Relaxed structures: MoTlOCl4

In a sheet of MoTlOCl4, one O atom in 4 was replaced by N or P. All runs used one cell of 28 atoms, in which the atoms and the in-plane lattice relaxed.

A sheet of MoTlOCl4, spin-polarized, relaxed in HSE06:
28
Lattice="8.5052 7.3806 0 -8.5052 7.3806 0 0 0 16.4259" pbc="T T F"
Cl -2.05 2.054 6.587
Cl 2.203 2.054 6.587
Cl -2.05 5.326 6.587
Cl 2.203 5.326 6.587
Cl -2.05 9.435 6.587
Cl 2.203 9.435 6.587
Cl -2.05 12.707 6.587
Cl 2.203 12.707 6.587
O -4.169 3.69 8.213
Mo -2.513 3.69 8.213
O 0.084 3.69 8.213
Mo 1.739 3.69 8.213
Tl -4.314 7.381 8.213
Tl -0.061 7.381 8.213
Tl 4.192 7.381 8.213
Tl 8.444 7.381 8.213
O -4.169 11.071 8.213
Mo -2.513 11.071 8.213
O 0.084 11.071 8.213
Mo 1.739 11.071 8.213
Cl -2.05 2.054 9.839
Cl 2.203 2.054 9.839
Cl -2.05 5.326 9.839
Cl 2.203 5.326 9.839
Cl -2.05 9.435 9.839
Cl 2.203 9.435 9.839
Cl -2.05 12.707 9.839
Cl 2.203 12.707 9.839

A sheet of MoTlOCl4, spin-polarized, relaxed in PBEsol:
28
Lattice="7.9464 7.2561 0 -7.9464 7.2561 0 0 0 16.4259" pbc="T T F"
Cl -1.918 1.984 6.577
Cl 2.056 1.984 6.577
Cl -1.918 5.272 6.577
Cl 2.056 5.272 6.577
Cl -1.918 9.24 6.577
Cl 2.056 9.24 6.577
Cl -1.918 12.528 6.577
Cl 2.056 12.528 6.577
Mo -2.287 3.628 8.213
O -0.016 3.628 8.213
Mo 1.687 3.628 8.213
O 3.958 3.628 8.213
Tl -3.988 7.256 8.213
Tl -0.014 7.256 8.213
Tl 3.959 7.256 8.213
Tl 7.932 7.256 8.213
Mo -2.287 10.884 8.213
O -0.016 10.884 8.213
Mo 1.687 10.884 8.213
O 3.958 10.884 8.213
Cl -1.918 1.984 9.849
Cl 2.056 1.984 9.849
Cl -1.918 5.272 9.849
Cl 2.056 5.272 9.849
Cl -1.918 9.24 9.849
Cl 2.056 9.24 9.849
Cl -1.918 12.528 9.849
Cl 2.056 12.528 9.849

A sheet of MoTlOCl4, spin-polarized, relaxed in r2SCAN:
28
Lattice="8.1246 7.3542 0 -8.1246 7.3542 0 0 0 16.4259" pbc="T T F"
Cl -1.962 2.027 6.568
Cl 2.1 2.027 6.568
Cl -1.962 5.327 6.568
Cl 2.1 5.327 6.568
Cl -1.962 9.381 6.568
Cl 2.1 9.381 6.568
Cl -1.962 12.682 6.568
Cl 2.1 12.682 6.568
O -4.05 3.677 8.213
Mo -2.365 3.677 8.213
O 0.012 3.677 8.213
Mo 1.698 3.677 8.213
Tl -4.074 7.354 8.213
Tl -0.011 7.354 8.213
Tl 4.051 7.354 8.213
Tl 8.113 7.354 8.213
O -4.05 11.031 8.213
Mo -2.365 11.031 8.213
O 0.012 11.031 8.213
Mo 1.698 11.031 8.213
Cl -1.962 2.027 9.858
Cl 2.1 2.027 9.858
Cl -1.962 5.327 9.858
Cl 2.1 5.327 9.858
Cl -1.962 9.381 9.858
Cl 2.1 9.381 9.858
Cl -1.962 12.682 9.858
Cl 2.1 12.682 9.858

N substituting for O in a sheet of MoTlOCl4, 1 in 4, spin-polarized, relaxed in HSE06:
28
Lattice="8.4285 7.3882 0 -8.4285 7.3882 0 0 0 16.4259" pbc="T T F"
Cl -1.954 2.05 6.58
Cl 2.156 2.031 6.576
Cl -1.954 5.339 6.58
Cl 2.156 5.357 6.576
Cl -2.192 9.45 6.584
Cl 2.236 9.446 6.58
Cl -2.192 12.715 6.584
Cl 2.236 12.719 6.58
Tl -0.015 0.027 8.213
O -4.042 3.694 8.213
Mo -2.385 3.694 8.213
O 0.11 3.694 8.213
Mo 1.78 3.694 8.213
N 4.181 3.694 8.213
Tl -4.28 7.361 8.213
Tl -0.015 7.362 8.213
Tl 4.148 7.416 8.213
Mo -2.616 11.082 8.213
O 0.134 11.082 8.213
Mo 1.783 11.082 8.213
Cl -1.954 2.05 9.846
Cl 2.156 2.031 9.85
Cl -1.954 5.339 9.846
Cl 2.156 5.357 9.85
Cl -2.192 9.45 9.842
Cl 2.236 9.446 9.846
Cl -2.192 12.715 9.842
Cl 2.236 12.719 9.846

N substituting for O in a sheet of MoTlOCl4, 1 in 4, spin-polarized, relaxed in PBEsol:
28
Lattice="7.97 7.2231 0 -7.97 7.2231 0 0 0 16.4259" pbc="T T F"
Cl 2.021 1.949 6.577
Cl -1.886 1.959 6.575
Cl -1.886 5.264 6.575
Cl 2.021 5.274 6.577
Cl -2.007 9.186 6.581
Cl 2.116 9.188 6.577
Cl -2.007 12.483 6.581
Cl 2.116 12.481 6.577
O -3.937 3.612 8.213
Mo -2.232 3.612 8.213
O -0.01 3.612 8.213
Mo 1.714 3.612 8.213
N 3.921 3.612 8.213
Tl -4.005 7.229 8.213
Tl -0.019 7.246 8.213
Tl 3.965 7.218 8.213
Mo -2.377 10.835 8.213
O 0.06 10.835 8.213
Mo 1.749 10.835 8.213
Tl -0.019 14.423 8.213
Cl 2.021 1.949 9.849
Cl 2.021 5.274 9.849
Cl -2.007 9.186 9.845
Cl 2.116 9.188 9.849
Cl -2.007 12.483 9.845
Cl 2.116 12.481 9.849
Cl -1.886 1.959 9.851
Cl -1.886 5.264 9.851

N substituting for O in a sheet of MoTlOCl4, 1 in 4, spin-polarized, relaxed in r2SCAN:
28
Lattice="8.1415 7.3259 0 -8.1415 7.3259 0 0 0 16.4259" pbc="T T F"
Cl -1.924 2.006 6.564
Cl 2.068 1.992 6.563
Cl -1.924 5.32 6.564
Cl 2.068 5.334 6.563
Cl -2.06 9.342 6.571
Cl 2.155 9.336 6.563
Cl -2.06 12.635 6.571
Cl 2.155 12.642 6.563
O -3.993 3.663 8.213
Mo -2.305 3.663 8.213
O 0.024 3.663 8.213
Mo 1.726 3.663 8.213
N 4.034 3.663 8.213
Tl -4.098 7.307 8.213
Tl 0.001 7.33 8.213
Tl 4.043 7.345 8.213
Mo -2.454 10.989 8.213
O 0.084 10.989 8.213
Mo 1.758 10.989 8.213
Tl 0.001 14.648 8.213
Cl -1.924 2.006 9.862
Cl 2.068 1.992 9.863
Cl -1.924 5.32 9.862
Cl 2.068 5.334 9.863
Cl -2.06 9.342 9.855
Cl 2.155 9.336 9.863
Cl -2.06 12.635 9.855
Cl 2.155 12.642 9.863

P substituting for O in a sheet of MoTlOCl4, 1 in 4, spin-polarized, relaxed in HSE06:
28
Lattice="9.0537 7.2424 0 -9.0537 7.2424 0 0 0 16.4259" pbc="T T F"
Cl -2.24 1.972 6.594
Cl 2.023 1.992 6.592
Cl 2.023 5.25 6.592
Cl -6.477 5.267 6.585
Cl -2.24 5.271 6.594
Cl -2.064 9.23 6.58
Cl 2.577 9.218 6.585
Cl -2.064 12.497 6.58
O -4.346 3.621 8.213
Mo -2.69 3.621 8.213
O -0.143 3.621 8.213
Mo 1.518 3.621 8.213
P 4.487 3.621 8.213
Tl 4.466 7.225 8.213
Tl 8.947 7.16 8.213
Tl -4.588 7.26 8.213
Tl -0.107 7.324 8.213
Mo -2.507 10.864 8.213
O 0.472 10.864 8.213
Mo 2.117 10.864 8.213
Cl -2.24 1.972 9.832
Cl 2.023 1.992 9.834
Cl 2.023 5.25 9.834
Cl -6.477 5.267 9.841
Cl -2.24 5.271 9.832
Cl -2.064 9.23 9.846
Cl 2.577 9.218 9.841
Cl -2.064 12.497 9.846

P substituting for O in a sheet of MoTlOCl4, 1 in 4, spin-polarized, relaxed in PBEsol:
28
Lattice="8.4837 7.0774 0 -8.4837 7.0774 0 0 0 16.4259" pbc="T T F"
Cl -2.147 1.881 6.591
Cl 1.924 1.912 6.58
Cl -6.137 5.195 6.589
Cl -2.147 5.196 6.591
Cl 1.924 5.165 6.58
Cl -1.842 8.972 6.57
Cl 2.347 8.96 6.589
Cl -1.842 12.26 6.57
O -4.22 3.539 8.213
Mo -2.523 3.539 8.213
O -0.233 3.539 8.213
Mo 1.475 3.539 8.213
P 4.18 3.539 8.213
Tl 4.247 6.99 8.213
Tl -0.024 7.147 8.213
Tl -4.237 7.165 8.213
Mo -2.21 10.616 8.213
O 0.262 10.616 8.213
Mo 1.95 10.616 8.213
Tl -0.024 14.086 8.213
Cl -2.147 1.881 9.835
Cl 1.924 1.912 9.846
Cl -6.137 5.195 9.837
Cl -2.147 5.196 9.835
Cl 1.924 5.165 9.846
Cl 2.347 8.96 9.837
Cl -1.842 8.972 9.856
Cl -1.842 12.26 9.856

P substituting for O in a sheet of MoTlOCl4, 1 in 4, spin-polarized, relaxed in r2SCAN:
28
Lattice="8.6921 7.1934 0 -8.6921 7.1934 0 0 0 16.4259" pbc="T T F"
Cl -2.191 1.932 6.581
Cl 1.944 1.959 6.571
Cl 1.944 5.235 6.571
Cl -6.277 5.26 6.575
Cl -2.191 5.261 6.581
Cl -1.897 9.142 6.562
Cl 2.415 9.127 6.575
Cl -1.897 12.438 6.562
O -4.279 3.597 8.213
Mo -2.597 3.597 8.213
O -0.21 3.597 8.213
Mo 1.48 3.597 8.213
P 4.313 3.597 8.213
Tl 4.345 7.146 8.213
Tl -4.347 7.24 8.213
Tl -0.023 7.271 8.213
Mo -2.3 10.79 8.213
O 0.325 10.79 8.213
Mo 1.996 10.79 8.213
Tl -0.023 14.309 8.213
Cl -2.191 1.932 9.845
Cl -2.191 5.261 9.845
Cl 1.944 1.959 9.855
Cl 1.944 5.235 9.855
Cl -6.277 5.26 9.85
Cl -1.897 9.142 9.864
Cl 2.415 9.127 9.85
Cl -1.897 12.438 9.864
